Relaxed structures: VSeO4

One point defect at a time was put into VSeO4: O vacancy (next to 1 Se and 2 V); Se vacancy. The perfect cell has 48 atoms. Its lattice was held, and the atoms relaxed.

VSeO4 (P21/c), spin-polarized, relaxed in r2SCAN:
{"group": "P2_1/c", "cell": {"a": 3.972, "b": 9.804, "c": 8.05, "beta": 98.71}, "sites": [["O", "4e", 0.0162, 0.129, 0.5036], ["O", "4e", 0.1108, 0.1154, 0.8936], ["O", "4e", 0.1243, 0.6641, 0.3256], ["O", "4e", 0.4346, 0.506, 0.805], ["Se", "4e", 0.1892, 0.7093, 0.5311], ["V", "4e", 0.0299, 0.0039, 0.3054]]}

A neutral O vacancy (next to 1 Se and 2 V) in VSeO4 (P21/c), 48-atom cell, spin-polarized, relaxed in r2SCAN:
47
Lattice="-7.9441 0 -0.0344 2.7189 0 7.969 0 9.8045 0" pbc="T T T"
O -3.881 3.644 0.007
O 0.009 3.62 0.044
Se -7.194 7.712 0.242
Se -3.292 7.775 0.226
O -4.591 8.734 0.736
O -0.515 8.664 0.887
O -0.661 1.559 1.418
O -4.648 1.651 1.353
O -5.964 4.795 1.495
O -1.988 4.904 1.58
V -0.376 4.943 1.555
V -4.359 4.988 1.556
V -4.31 0.074 2.337
V -0.177 0.001 2.465
O -4.083 6.603 2.518
O -2.719 9.649 2.456
O -6.498 9.663 2.469
O 0.146 6.49 2.604
O -4.03 3.799 3.137
O -0.066 3.754 3.126
Se -1.342 2.83 3.725
Se -5.306 2.854 3.709
O -0.658 8.54 3.937
O -4.539 1.23 3.974
O -0.543 1.242 4.013
Se 0.125 6.938 4.236
Se -4.01 7.11 4.193
O -1.173 6.04 4.812
O -5.21 6.046 4.854
O -5.328 3.275 5.343
O -1.347 3.291 5.351
O -2.621 0.024 5.473
V -1.006 9.746 5.501
V -4.874 9.781 5.548
O 1.465 9.777 5.486
V -4.873 4.876 6.368
O -3.265 4.926 6.4
V -0.903 4.879 6.399
O 0.703 4.954 6.42
O -4.448 8.207 6.589
O -0.511 8.203 6.553
O -4.63 1.145 7.1
O -0.69 1.135 7.066
Se -1.946 2.095 7.671
Se 2.006 2.03 7.756
O -1.332 6.19 7.909
O 2.648 6.166 7.94

A neutral O vacancy (next to 1 Se and 2 V) in VSeO4 (P21/c), 48-atom cell, spin-polarized, relaxed in PBEsol:
47
Lattice="-7.8697 0 0.0262 2.6332 0 7.8463 0 9.8165 0" pbc="T T T"
O -3.844 3.66 0.045
O -7.84 3.642 0.062
Se -7.143 7.747 0.315
Se -3.274 7.795 0.305
O -4.614 8.744 0.773
O -0.588 8.682 0.848
O -0.712 1.575 1.395
O -4.643 1.655 1.39
V -0.334 4.95 1.542
O -5.897 4.804 1.555
O -1.953 4.892 1.587
V -4.282 4.996 1.573
V -0.252 0.004 2.425
V -4.319 0.074 2.367
O -2.714 9.656 2.435
O -3.984 6.605 2.513
O -6.491 9.682 2.462
O 0.158 6.508 2.567
O -3.947 3.82 3.149
O -0.023 3.765 3.108
Se -1.348 2.848 3.65
Se -5.276 2.889 3.654
O -0.688 8.562 3.894
O -4.549 1.211 3.961
O -0.59 1.225 3.963
Se 0.091 6.938 4.224
Se -4.005 7.145 4.198
O -1.241 6.027 4.741
O -5.224 6.04 4.793
O -5.342 3.288 5.312
O -1.387 3.284 5.304
O -2.643 0.017 5.437
V -1.018 9.748 5.447
O 1.385 9.796 5.416
V -4.87 9.802 5.495
V -4.897 4.892 6.313
O -3.282 4.935 6.32
V -0.962 4.878 6.324
O 0.653 4.964 6.316
O -4.463 8.209 6.508
O -0.553 8.203 6.484
O -4.606 1.126 7.049
O -0.694 1.114 7.01
Se 1.928 2.041 7.59
Se -1.984 2.084 7.56
O -1.361 6.169 7.828
O 2.584 6.152 7.815

A neutral Se vacancy in VSeO4 (P21/c), 48-atom cell, spin-polarized, relaxed in r2SCAN:
47
Lattice="-7.9441 0 -0.0344 2.7189 0 7.969 0 9.8045 0" pbc="T T T"
O -7.765 3.534 0.03
O -3.908 3.665 0.004
O -3.949 6.155 -0.013
Se -3.296 7.812 0.221
O -4.643 8.617 0.813
O -0.527 8.685 1.103
O -4.762 1.65 1.331
O -0.751 1.538 1.355
O -1.884 4.844 1.497
V -0.287 4.988 1.504
O -5.91 4.867 1.566
V -4.312 4.949 1.551
V -0.253 9.719 2.267
V -4.399 0.044 2.376
O -2.791 9.741 2.42
O -6.561 9.787 2.397
O 0.036 6.451 2.558
O -3.814 6.479 2.678
O -0.026 3.739 2.943
O -4.01 3.765 3.126
Se -1.326 2.835 3.676
Se -5.276 2.852 3.788
O -4.764 8.523 3.921
O -0.68 8.548 3.885
O -4.547 1.298 4.019
O -0.584 1.305 3.975
Se 0.077 6.981 4.191
Se -3.857 7.057 4.254
O -1.188 6.075 4.824
O -5.103 6.052 4.961
O -1.262 3.367 5.286
O -5.218 3.359 5.439
O -2.588 0.036 5.489
V -0.976 9.791 5.503
O 1.294 0.065 5.572
V -5.022 9.645 5.639
V -4.794 4.937 6.433
V -0.857 4.89 6.409
O -3.192 4.967 6.394
O 0.744 4.968 6.387
O -0.605 8.191 6.536
O -4.76 8.301 6.453
O -4.67 1.114 7.045
O -0.711 1.152 7.099
Se -1.996 2.084 7.675
Se 2.009 2.053 7.708
O -5.164 5.871 7.884

A neutral Se vacancy in VSeO4 (P21/c), 48-atom cell, spin-polarized, relaxed in PBEsol:
47
Lattice="-7.8697 0 0.0262 2.6332 0 7.8463 0 9.8165 0" pbc="T T T"
O -3.869 3.68 0.044
O -3.935 6.163 0.016
O -7.709 3.546 0.072
Se -3.256 7.81 0.296
O -4.631 8.647 0.858
O -0.593 8.702 1.067
O -0.763 1.548 1.349
O -4.729 1.633 1.345
O -1.904 4.832 1.524
V -0.292 4.995 1.494
O -5.842 4.855 1.611
V -4.238 4.958 1.588
V -0.291 9.73 2.242
V -4.395 0.042 2.36
O -6.515 9.803 2.384
O -2.784 9.751 2.389
O -3.787 6.507 2.643
O 0.07 6.486 2.567
O -0.006 3.753 3.017
O -3.943 3.772 3.12
Se -1.328 2.844 3.629
Se -5.27 2.849 3.707
O -4.748 8.581 3.868
O -0.679 8.59 3.865
O -4.527 1.275 3.978
O -0.588 1.285 3.965
Se 0.041 6.964 4.199
Se -3.88 7.058 4.263
O -1.304 6.087 4.786
O -5.158 6.059 4.862
O -1.357 3.349 5.286
O -2.58 0.054 5.449
O -5.302 3.338 5.361
V -0.964 9.806 5.446
O 1.271 0.068 5.532
V -4.96 9.666 5.591
V -0.967 4.899 6.321
O -3.229 4.964 6.321
O 0.64 4.995 6.264
V -4.845 4.926 6.379
O -4.653 8.286 6.354
O -0.617 8.223 6.478
O -4.599 1.108 6.999
O -0.712 1.152 7.006
Se -2.029 2.094 7.547
Se 1.95 2.038 7.552
O -5.202 5.871 7.819
